Relaxed structures: In4GaAs2Sb3

In In4GaAs2Sb3, one In atom in 12 (site 3 of 4) was replaced by Al, Zn or Pb. All runs used one cell of 30 atoms, in which the atoms and the lattice relaxed.

Al substituting for In (site 3 of 4) in In4GaAs2Sb3 (Cm), 1 in 12, relaxed in r2SCAN:
30
Lattice="7.3245 -6.647 -0.0092 7.3245 6.647 -0.0092 -5.3389 0 9.4629" pbc="T T T"
Sb 7.928 -4.439 1.347
Sb 7.928 0.007 1.347
Sb 8.065 4.431 1.33
Al 3.395 -2.216 1.679
In 10.716 0.021 1.693
In 3.392 2.194 1.703
Sb 3.951 -4.327 3.212
Sb 3.951 -0.104 3.212
Sb 4.016 4.431 3.27
In 6.754 4.431 3.821
In 6.676 -4.426 3.857
In 6.676 -0.006 3.857
Sb 7.335 -2.216 5.441
Sb 7.307 2.22 5.446
Sb -0.017 -0.004 5.455
In 2.789 -4.413 5.797
In 2.789 -0.018 5.797
In 2.818 4.431 5.823
As -3.857 0.018 7.147
As 3.467 2.198 7.138
As 3.438 -2.216 7.173
Ga 5.877 -2.216 7.666
Ga -1.442 -0.007 7.704
Ga 5.883 2.222 7.695
As 6.554 -0.009 8.79
As -0.77 2.225 8.8
As -0.841 -2.216 8.909
In 1.812 -2.216 9.307
In 9.187 -0.013 9.266
In 1.863 2.228 9.276

Al substituting for In (site 3 of 4) in In4GaAs2Sb3 (Cm), 1 in 12, relaxed in PBEsol:
30
Lattice="7.303 -6.6047 -0.0072 7.303 6.6047 -0.0072 -5.3207 0 9.4376" pbc="T T T"
Sb 7.91 -4.412 1.349
Sb 7.91 0.008 1.349
Sb 8.043 4.403 1.329
Al 3.39 -2.202 1.668
In 10.689 0.02 1.689
In 3.386 2.181 1.696
Sb 3.939 -4.3 3.21
Sb 3.939 -0.103 3.21
Sb 4.006 4.403 3.267
In 6.656 -4.397 3.845
In 6.656 -0.006 3.845
In 6.737 4.403 3.809
Sb 7.316 -2.202 5.433
Sb -0.017 -0.003 5.443
Sb 7.286 2.205 5.436
In 2.778 -4.386 5.782
In 2.778 -0.017 5.782
In 2.809 4.403 5.81
As -3.847 0.019 7.132
As 3.456 2.183 7.124
As 3.426 -2.202 7.158
Ga 5.86 -2.202 7.652
Ga -1.435 -0.007 7.689
Ga 5.868 2.208 7.681
As 6.539 -0.009 8.769
As -0.764 2.21 8.776
As -0.829 -2.202 8.878
In 9.159 -0.013 9.241
In 1.856 2.214 9.248
In 1.809 -2.202 9.28

Zn substituting for In (site 3 of 4) in In4GaAs2Sb3 (Cm), 1 in 12, relaxed in r2SCAN:
30
Lattice="7.315 -6.5976 -0.0021 7.315 6.5976 -0.0021 -5.3227 0 9.4727" pbc="T T T"
Sb 7.916 -4.398 1.364
Sb 7.916 -0.001 1.364
Sb 8.095 4.398 1.354
Zn 3.396 -2.199 1.642
In 10.701 0.045 1.723
In 3.386 2.154 1.725
Sb 3.937 -4.247 3.217
Sb 3.937 -0.151 3.217
Sb 4.005 4.398 3.29
In 6.751 4.398 3.809
In 6.643 -4.403 3.868
In 6.643 0.005 3.868
Sb 7.325 -2.199 5.451
Sb -0.001 -0.007 5.457
Sb 7.314 2.206 5.454
In 2.81 -4.397 5.794
In 2.81 -0.001 5.794
In 2.812 4.398 5.846
As 3.452 -2.199 7.174
As -3.844 0.012 7.175
As 3.471 2.187 7.173
Ga 5.882 -2.199 7.689
Ga -1.418 -0.04 7.712
Ga 5.897 2.239 7.71
As 6.544 0.005 8.819
As -0.771 2.194 8.822
As -0.825 -2.199 8.927
In 1.812 -2.199 9.286
In 9.175 -0.033 9.309
In 1.86 2.232 9.311

Zn substituting for In (site 3 of 4) in In4GaAs2Sb3 (Cm), 1 in 12, relaxed in PBEsol:
30
Lattice="7.295 -6.5458 0.0121 7.295 6.5458 0.0121 -5.2898 0 9.4599" pbc="T T T"
Sb 7.903 -4.363 1.381
Sb 7.903 -0.001 1.381
Sb 8.092 4.364 1.371
Zn 3.398 -2.182 1.639
In 10.681 0.046 1.743
In 3.386 2.136 1.731
Sb 3.927 -4.203 3.226
Sb 3.927 -0.161 3.226
Sb 4 4.364 3.305
In 6.738 4.364 3.806
In 6.625 -4.37 3.868
In 6.625 0.006 3.868
Sb 7.315 -2.182 5.47
Sb 0.008 -0.008 5.461
Sb 7.303 2.19 5.473
In 2.81 -4.362 5.796
In 2.81 -0.001 5.796
In 2.813 4.364 5.852
As 3.455 -2.182 7.179
As -3.821 0.015 7.168
As 3.474 2.167 7.18
Ga 5.881 -2.182 7.708
Ga -1.398 -0.038 7.716
Ga 5.896 2.22 7.728
As 6.546 0.005 8.832
As -0.749 2.177 8.819
As -0.804 -2.182 8.925
In 1.822 -2.182 9.278
In 9.163 -0.035 9.316
In 1.868 2.217 9.304

Pb substituting for In (site 3 of 4) in In4GaAs2Sb3 (Cm), 1 in 12, relaxed in r2SCAN:
30
Lattice="7.3698 -6.7233 -0.0145 7.3698 6.7233 -0.0145 -5.3785 0 9.5679" pbc="T T T"
Sb 7.971 -4.483 1.336
Sb 7.971 0.001 1.336
Sb 7.864 4.482 1.337
Pb 3.395 -2.241 1.726
In 10.774 -0.026 1.667
In 3.404 2.267 1.682
Sb 4.007 4.482 3.311
Sb 4.024 -4.569 3.363
Sb 4.024 0.087 3.363
In 6.785 -4.476 3.894
In 6.785 -0.006 3.894
In 6.744 4.482 3.933
Sb 7.359 -2.241 5.489
Sb -0.001 0.006 5.502
Sb 7.369 2.235 5.488
In 2.804 -4.478 5.932
In 2.804 -0.004 5.932
In 2.803 4.482 5.884
As 3.489 -2.241 7.238
As -3.896 -0.01 7.237
As 3.474 2.251 7.223
Ga 5.914 2.219 7.737
Ga 5.928 -2.241 7.752
Ga -1.456 0.022 7.751
As -0.76 -2.241 8.802
As 6.581 0 8.861
As -0.789 2.241 8.875
In 9.22 0.021 9.339
In 1.871 -2.241 9.374
In 1.85 2.22 9.354

Pb substituting for In (site 3 of 4) in In4GaAs2Sb3 (Cm), 1 in 12, relaxed in PBEsol:
30
Lattice="7.3312 -6.6981 -0.0156 7.3312 6.6981 -0.0156 -5.3519 0 9.512" pbc="T T T"
Sb 7.93 -4.467 1.327
Sb 7.93 0.002 1.327
Sb 7.826 4.465 1.327
Pb 3.378 -2.233 1.72
In 10.72 -0.028 1.65
In 3.388 2.261 1.666
Sb 4.002 -4.554 3.338
Sb 4.002 0.089 3.338
Sb 3.99 4.465 3.287
In 6.753 -4.458 3.873
In 6.753 -0.007 3.873
In 6.716 4.465 3.912
Sb 7.32 -2.233 5.458
Sb -0.006 0.006 5.474
Sb 7.325 2.227 5.459
In 2.79 4.465 5.845
In 2.785 -4.457 5.894
In 2.785 -0.008 5.894
As 3.463 -2.233 7.196
As -3.88 -0.008 7.187
As 3.452 2.241 7.171
Ga 5.895 -2.233 7.711
Ga -1.452 0.024 7.717
Ga 5.88 2.208 7.702
As -0.764 -2.233 8.752
As 6.548 -0.003 8.801
As -0.784 2.236 8.817
In 1.854 -2.233 9.323
In 9.173 0.022 9.279
In 1.842 2.211 9.295
